Relaxed structures: LiCeSn2

Films of LiCeSn2 with (001) faces were cut to different thicknesses. Each has the bulk's composition, and bare surfaces. The in-plane lattice was held at the bulk's, and all atoms relaxed.

LiCeSn2 (Cmcm), spin-polarized, relaxed in PBEsol:
{"group": "Cmcm", "cell": {"a": 4.426, "b": 18.739, "c": 4.512}, "sites": [["Ce", "4c", 0, 0.3938, 0.75], ["Li", "4c", 0, 0.1758, 0.75], ["Sn", "4c", 0, 0.0439, 0.75], ["Sn", "4c", 0, 0.249, 0.25]]}

The (001) surface of LiCeSn2 (Cmcm), 6.8 Å film, spin-polarized, relaxed in PBEsol:
12
Lattice="9.6271 -0.0005 0 -1.017 4.3072 0 0 0 17.5117" pbc="T T F"
Li 5.411 3.551 6.083
Sn 8.084 4.182 6.305
Sn 4.283 1.011 6.428
Ce 1.41 2.607 6.656
Sn 0.702 0.166 8.756
Li 3.176 0.75 8.756
Ce 7.201 1.7 8.756
Sn 4.169 3.258 8.756
Ce 1.41 2.607 10.856
Sn 4.283 1.011 11.084
Sn 8.084 4.182 11.207
Li 5.411 3.551 11.429

The (001) surface of LiCeSn2 (Cmcm), 9.0 Å film, spin-polarized, relaxed in PBEsol:
16
Lattice="9.6271 -0.0005 0 -1.017 4.3072 0 0 0 19.7676" pbc="T T F"
Li 5.763 3.634 5.678
Sn 4.453 1.051 6.317
Sn 8.364 4.249 6.402
Ce 1.504 2.629 6.771
Sn 4.453 3.325 8.158
Ce 7.426 1.753 8.442
Sn 0.989 0.233 8.915
Li 3.574 0.844 9.024
Li 5.036 3.463 10.744
Sn 7.621 4.073 10.853
Ce 1.184 2.553 11.326
Sn 4.157 0.982 11.609
Ce 7.106 1.678 12.996
Sn 0.246 0.058 13.366
Sn 4.158 3.255 13.45
Li 2.847 0.672 14.089
